Relaxed structures: GeTe

Films of GeTe with (100) faces were cut to different thicknesses. Each has the bulk's composition, and bare surfaces. The in-plane lattice was held at the bulk's, and all atoms relaxed.

GeTe (Fm-3m), relaxed in PBEsol (VASP):
{"group": "Fm-3m", "cell": {"a": 5.905}, "sites": [["Ge", "4b", 0, 0, 0.5], ["Te", "4a", 0, 0, 0]]}

The (100) surface of GeTe (Fm-3m), 6.0 Å film, relaxed in PBEsol (VASP):
4
Lattice="4.1776 0 0 0 4.1771 0 0 0 15.9832" pbc="T T F"
Te 1.044 1.065 6.458
Ge 3.133 2.997 6.827
Ge 1.044 0.909 9.156
Te 3.133 3.154 9.525

The (100) surface of GeTe (Fm-3m), 12.0 Å film, relaxed in PBEsol (VASP):
8
Lattice="4.1776 0 0 0 4.1771 0 0 0 21.9646" pbc="T T F"
Te 1.044 1.025 6.484
Ge 3.133 2.97 6.791
Ge 1.044 0.926 9.249
Te 3.133 3.117 9.524
Te 1.044 1.06 12.441
Ge 3.133 3.251 12.716
Ge 1.044 1.207 15.173
Te 3.133 3.152 15.481

The (100) surface of GeTe (Fm-3m), 17.9 Å film, relaxed in PBEsol (VASP):
12
Lattice="4.1776 0 0 0 4.1771 0 0 0 27.946" pbc="T T F"
Te 1.044 1.14 6.547
Ge 3.133 3.018 6.805
Ge 1.044 0.968 9.34
Te 3.133 3.216 9.548
Te 1.044 1.091 12.467
Ge 3.133 2.983 12.633
Ge 1.044 0.894 15.313
Te 3.133 3.18 15.479
Te 1.044 1.128 18.398
Ge 3.133 3.057 18.606
Ge 1.044 0.929 21.141
Te 3.133 3.228 21.399
